Relaxed structures: NiSi

The amount of In in NiSi was varied, by putting it in place of one Si atom in cells of 32, 16 and 8 atoms. In each cell the atoms and the lattice relaxed.

NiSi (P213), relaxed in PBE (VASP):
{"group": "P2_13", "cell": {"a": 4.518}, "sites": [["Ni", "4a", 0.1487, 0.1487, 0.1487], ["Si", "4a", 0.1536, 0.3464, 0.6536]]}

In substituting for Si in NiSi (P213), 6.25% In, relaxed in PBE (VASP):
{"group": "R3", "cell": {"a": 12.824, "c": 7.965}, "sites": [["In", "3a", 0, 0, 0.5943], ["Ni", "3a", 0, 0, 0.9155], ["Ni", "9b", 0.0478, 0.7006, 0.7005], ["Ni", "9b", 0.0544, 0.2133, 0.7099], ["Ni", "9b", 0.139, 0.015, 0.3492], ["Ni", "9b", 0.1504, 0.4515, 0.7001], ["Ni", "9b", 0.1675, 0.8295, 0.2307], ["Si", "9b", 0.0195, 0.8815, 0.1324], ["Si", "9b", 0.0213, 0.3859, 0.1373], ["Si", "9b", 0.0368, 0.8151, 0.4648], ["Si", "9b", 0.1646, 0.8302, 0.9314], ["Si", "9b", 0.1863, 0.719, 0.4737]]}

In substituting for Si in NiSi (P213), 12.5% In, relaxed in PBE (VASP):
{"group": "R3", "cell": {"a": 6.44, "c": 16.199}, "sites": [["In", "3a", 0, 0, 0.4227], ["Ni", "3a", 0, 0, 0.0728], ["Ni", "3a", 0, 0, 0.582], ["Ni", "9b", 0.0864, 0.3889, 0.9684], ["Ni", "9b", 0.1016, 0.4255, 0.4782], ["Si", "3a", 0, 0, 0.925], ["Si", "9b", 0.039, 0.7714, 0.6923], ["Si", "9b", 0.0442, 0.7763, 0.1936]]}

In substituting for Si in NiSi (P213), 25% In, relaxed in PBE (VASP):
{"group": "R3", "cell": {"a": 6.463, "c": 8.491}, "sites": [["In", "3a", 0, 0, 0.6461], ["Ni", "3a", 0, 0, 0.3382], ["Ni", "9b", 0.0018, 0.7601, 0.8911], ["Si", "9b", 0.0469, 0.2653, 0.1141]]}

In substituting for Si in NiSi (P213), 25% In, relaxed in r2SCAN (VASP):
{"group": "R3", "cell": {"a": 6.392, "c": 8.389}, "sites": [["In", "3a", 0, 0, 0.646], ["Ni", "3a", 0, 0, 0.3385], ["Ni", "9b", 0.0001, 0.7591, 0.891], ["Si", "9b", 0.0458, 0.264, 0.1141]]}
